Relaxed structures: PdGeTe

One point defect at a time was put into PdGeTe: Pd vacancy; Ge-on-Te antisite; Pd-on-Te antisite. The perfect cell has 24 atoms. Its lattice was held, and the atoms relaxed.

A neutral Pd vacancy in PdGeTe (P213), 24-atom cell, relaxed in r2SCAN:
{"group": "R3", "cell": {"a": 8.949, "c": 21.92}, "sites": [["Ge", "3a", 0, 0, 0.1893], ["Ge", "3a", 0, 0, 0.6973], ["Ge", "9b", 0.0243, 0.3498, 0.5946], ["Ge", "9b", 0.0906, 0.4127, 0.1036], ["Pd", "3a", 0, 0, 0.4934], ["Pd", "9b", 0.1569, 0.3449, 0.8347], ["Pd", "9b", 0.1713, 0.3449, 0.3418], ["Te", "3a", 0, 0, 0.3164], ["Te", "3a", 0, 0, 0.8191], ["Te", "9b", 0.0814, 0.6701, 0.2294], ["Te", "9b", 0.1018, 0.6715, 0.7263]]}

A neutral Pd vacancy in PdGeTe (P213), 24-atom cell, relaxed in PBEsol:
{"group": "R3", "cell": {"a": 8.862, "c": 21.706}, "sites": [["Ge", "3a", 0, 0, 0.1893], ["Ge", "3a", 0, 0, 0.6948], ["Ge", "9b", 0.0374, 0.3688, 0.5984], ["Ge", "9b", 0.0882, 0.4126, 0.1039], ["Pd", "3a", 0, 0, 0.4937], ["Pd", "9b", 0.159, 0.3437, 0.8348], ["Pd", "9b", 0.1712, 0.3444, 0.3405], ["Te", "3a", 0, 0, 0.317], ["Te", "3a", 0, 0, 0.8179], ["Te", "9b", 0.0837, 0.6711, 0.2292], ["Te", "9b", 0.1066, 0.6738, 0.7244]]}

A neutral Ge-on-Te antisite in PdGeTe (P213), 24-atom cell, relaxed in r2SCAN:
{"group": "R3", "cell": {"a": 8.949, "c": 21.92}, "sites": [["Ge", "3a", 0, 0, 0.1878], ["Ge", "3a", 0, 0, 0.6968], ["Ge", "3a", 0, 0, 0.8125], ["Ge", "9b", 0.0839, 0.4157, 0.1039], ["Ge", "9b", 0.0938, 0.419, 0.6017], ["Pd", "3a", 0, 0, 0.4932], ["Pd", "3a", 0, 0, 0.9943], ["Pd", "9b", 0.0034, 0.4881, 0.5015], ["Pd", "9b", 0.1558, 0.3424, 0.3351], ["Te", "3a", 0, 0, 0.3113], ["Te", "9b", 0.081, 0.6668, 0.7302], ["Te", "9b", 0.084, 0.6689, 0.2288]]}

A neutral Ge-on-Te antisite in PdGeTe (P213), 24-atom cell, relaxed in PBEsol:
{"group": "R3", "cell": {"a": 8.862, "c": 21.706}, "sites": [["Ge", "3a", 0, 0, 0.1862], ["Ge", "3a", 0, 0, 0.6966], ["Ge", "3a", 0, 0, 0.8141], ["Ge", "9b", 0.0006, 0.2506, 0.4374], ["Ge", "9b", 0.0919, 0.4194, 0.6022], ["Pd", "3a", 0, 0, 0.4934], ["Pd", "3a", 0, 0, 0.9948], ["Pd", "9b", 0.0025, 0.4884, 0.5015], ["Pd", "9b", 0.1562, 0.3421, 0.3349], ["Te", "3a", 0, 0, 0.3118], ["Te", "9b", 0.0818, 0.6685, 0.7299], ["Te", "9b", 0.0851, 0.6708, 0.2285]]}

A neutral Pd-on-Te antisite in PdGeTe (P213), 24-atom cell, relaxed in r2SCAN:
{"group": "R3", "cell": {"a": 8.949, "c": 21.92}, "sites": [["Ge", "3a", 0, 0, 0.1886], ["Ge", "3a", 0, 0, 0.7243], ["Ge", "9b", 0.0821, 0.4113, 0.1027], ["Ge", "9b", 0.0868, 0.4121, 0.5958], ["Pd", "3a", 0, 0, 0.4908], ["Pd", "3a", 0, 0, 0.8418], ["Pd", "3a", 0, 0, 0.9849], ["Pd", "9b", 0.1567, 0.3455, 0.3361], ["Pd", "9b", 0.1647, 0.3507, 0.8324], ["Te", "3a", 0, 0, 0.3113], ["Te", "9b", 0.0003, 0.7518, 0.0584], ["Te", "9b", 0.0905, 0.6719, 0.2275]]}

A neutral Pd-on-Te antisite in PdGeTe (P213), 24-atom cell, relaxed in PBEsol:
{"group": "R3", "cell": {"a": 8.862, "c": 21.706}, "sites": [["Ge", "3a", 0, 0, 0.1874], ["Ge", "3a", 0, 0, 0.7292], ["Ge", "9b", 0.0806, 0.412, 0.1025], ["Ge", "9b", 0.0856, 0.4123, 0.5955], ["Pd", "3a", 0, 0, 0.4902], ["Pd", "3a", 0, 0, 0.8494], ["Pd", "3a", 0, 0, 0.9852], ["Pd", "9b", 0.1564, 0.3459, 0.3352], ["Pd", "9b", 0.1659, 0.3499, 0.8316], ["Te", "3a", 0, 0, 0.3121], ["Te", "9b", 0.0853, 0.6684, 0.724], ["Te", "9b", 0.0921, 0.6749, 0.2267]]}
